Relaxed structures: SrZnO2

Biaxial strain was applied to SrZnO2 in the (0001) plane. Positive strain is tensile. Indices refer to the conventional cell of the ordered crystal (R-3m). The atoms and the rest of the lattice relaxed, so that the only stress is the imposed one.

SrZnO2 (R-3m), relaxed in PBEsol+D3(BJ) (VASP):
{"group": "R-3m", "cell": {"a": 3.753, "c": 17.807}, "sites": [["O", "6c", 0, 0, 0.4021], ["Sr", "3a", 0, 0, 0], ["Zn", "3b", 0, 0, 0.5]]}

SrZnO2 (R-3m), -2.4% biaxial strain in the (0001) plane, relaxed in HSE06 (VASP):
{"group": "R-3m", "cell": {"a": 3.736, "c": 18.223}, "sites": [["O", "6c", 0, 0, 0.4038], ["Sr", "3a", 0, 0, 0], ["Zn", "3b", 0, 0, 0.5]]}

SrZnO2 (R-3m), -2.4% biaxial strain in the (0001) plane, relaxed in PBEsol (Quantum ESPRESSO):
{"group": "R-3m", "cell": {"a": 3.698, "c": 18.019}, "sites": [["O", "6c", 0, 0, 0.4032], ["Sr", "3a", 0, 0, 0], ["Zn", "3b", 0, 0, 0.5]]}

SrZnO2 (R-3m), -2.4% biaxial strain in the (0001) plane, relaxed in r2SCAN (VASP):
{"group": "R-3m", "cell": {"a": 3.725, "c": 18.205}, "sites": [["O", "6c", 0, 0, 0.4038], ["Sr", "3a", 0, 0, 0], ["Zn", "3b", 0, 0, 0.5]]}

SrZnO2 (R-3m), -2.4% biaxial strain in the (0001) plane, relaxed in PBEsol+D3(BJ) (VASP):
{"group": "R-3m", "cell": {"a": 3.663, "c": 18.048}, "sites": [["O", "6c", 0, 0, 0.4034], ["Sr", "3a", 0, 0, 0], ["Zn", "3b", 0, 0, 0.5]]}

SrZnO2 (R-3m), -1.2% biaxial strain in the (0001) plane, relaxed in HSE06 (VASP):
{"group": "R-3m", "cell": {"a": 3.782, "c": 18.117}, "sites": [["O", "6c", 0, 0, 0.4032], ["Sr", "3a", 0, 0, 0], ["Zn", "3b", 0, 0, 0.5]]}

SrZnO2 (R-3m), -1.2% biaxial strain in the (0001) plane, relaxed in PBEsol (Quantum ESPRESSO):
{"group": "R-3m", "cell": {"a": 3.743, "c": 17.901}, "sites": [["O", "6c", 0, 0, 0.4025], ["Sr", "3a", 0, 0, 0], ["Zn", "3b", 0, 0, 0.5]]}

SrZnO2 (R-3m), -1.2% biaxial strain in the (0001) plane, relaxed in r2SCAN (VASP):
{"group": "R-3m", "cell": {"a": 3.77, "c": 18.09}, "sites": [["O", "6c", 0, 0, 0.4031], ["Sr", "3a", 0, 0, 0], ["Zn", "3b", 0, 0, 0.5]]}

SrZnO2 (R-3m), -1.2% biaxial strain in the (0001) plane, relaxed in PBEsol+D3(BJ) (VASP):
{"group": "R-3m", "cell": {"a": 3.708, "c": 17.927}, "sites": [["O", "6c", 0, 0, 0.4027], ["Sr", "3a", 0, 0, 0], ["Zn", "3b", 0, 0, 0.5]]}

SrZnO2 (R-3m), +1.2% biaxial strain in the (0001) plane, relaxed in HSE06 (VASP):
{"group": "R-3m", "cell": {"a": 3.874, "c": 17.91}, "sites": [["O", "6c", 0, 0, 0.4021], ["Sr", "3a", 0, 0, 0], ["Zn", "3b", 0, 0, 0.5]]}

SrZnO2 (R-3m), +1.2% biaxial strain in the (0001) plane, relaxed in PBEsol (Quantum ESPRESSO):
{"group": "R-3m", "cell": {"a": 3.834, "c": 17.67}, "sites": [["O", "6c", 0, 0, 0.4012], ["Sr", "3a", 0, 0, 0], ["Zn", "3b", 0, 0, 0.5]]}

SrZnO2 (R-3m), +1.2% biaxial strain in the (0001) plane, relaxed in r2SCAN (VASP):
{"group": "R-3m", "cell": {"a": 3.862, "c": 17.86}, "sites": [["O", "6c", 0, 0, 0.4018], ["Sr", "3a", 0, 0, 0], ["Zn", "3b", 0, 0, 0.5]]}

SrZnO2 (R-3m), +1.2% biaxial strain in the (0001) plane, relaxed in PBEsol+D3(BJ) (VASP):
{"group": "R-3m", "cell": {"a": 3.798, "c": 17.687}, "sites": [["O", "6c", 0, 0, 0.4014], ["Sr", "3a", 0, 0, 0], ["Zn", "3b", 0, 0, 0.5]]}

SrZnO2 (R-3m), +2.4% biaxial strain in the (0001) plane, relaxed in HSE06 (VASP):
{"group": "R-3m", "cell": {"a": 3.92, "c": 17.809}, "sites": [["O", "6c", 0, 0, 0.4015], ["Sr", "3a", 0, 0, 0], ["Zn", "3b", 0, 0, 0.5]]}

SrZnO2 (R-3m), +2.4% biaxial strain in the (0001) plane, relaxed in PBEsol (Quantum ESPRESSO):
{"group": "R-3m", "cell": {"a": 3.88, "c": 17.556}, "sites": [["O", "6c", 0, 0, 0.4005], ["Sr", "3a", 0, 0, 0], ["Zn", "3b", 0, 0, 0.5]]}

SrZnO2 (R-3m), +2.4% biaxial strain in the (0001) plane, relaxed in r2SCAN (VASP):
{"group": "R-3m", "cell": {"a": 3.908, "c": 17.75}, "sites": [["O", "6c", 0, 0, 0.4012], ["Sr", "3a", 0, 0, 0], ["Zn", "3b", 0, 0, 0.5]]}

SrZnO2 (R-3m), +2.4% biaxial strain in the (0001) plane, relaxed in PBEsol+D3(BJ) (VASP):
{"group": "R-3m", "cell": {"a": 3.843, "c": 17.569}, "sites": [["O", "6c", 0, 0, 0.4007], ["Sr", "3a", 0, 0, 0], ["Zn", "3b", 0, 0, 0.5]]}

SrZnO2 (R-3m), +2.4% biaxial strain in the (0001) plane, other dimensions held, relaxed in HSE06 (VASP):
{"group": "R-3m", "cell": {"a": 3.92, "c": 18.013}, "sites": [["O", "6c", 0, 0, 0.4023], ["Sr", "3a", 0, 0, 0], ["Zn", "3b", 0, 0, 0.5]]}

SrZnO2 (R-3m), +2.4% biaxial strain in the (0001) plane, other dimensions held, relaxed in PBEsol (Quantum ESPRESSO):
{"group": "R-3m", "cell": {"a": 3.88, "c": 17.784}, "sites": [["O", "6c", 0, 0, 0.4014], ["Sr", "3a", 0, 0, 0], ["Zn", "3b", 0, 0, 0.5]]}

SrZnO2 (R-3m), +2.4% biaxial strain in the (0001) plane, other dimensions held, relaxed in r2SCAN (VASP):
{"group": "R-3m", "cell": {"a": 3.908, "c": 17.977}, "sites": [["O", "6c", 0, 0, 0.4021], ["Sr", "3a", 0, 0, 0], ["Zn", "3b", 0, 0, 0.5]]}

SrZnO2 (R-3m), +2.4% biaxial strain in the (0001) plane, other dimensions held, relaxed in PBEsol+D3(BJ) (VASP):
{"group": "R-3m", "cell": {"a": 3.843, "c": 17.808}, "sites": [["O", "6c", 0, 0, 0.4016], ["Sr", "3a", 0, 0, 0], ["Zn", "3b", 0, 0, 0.5]]}
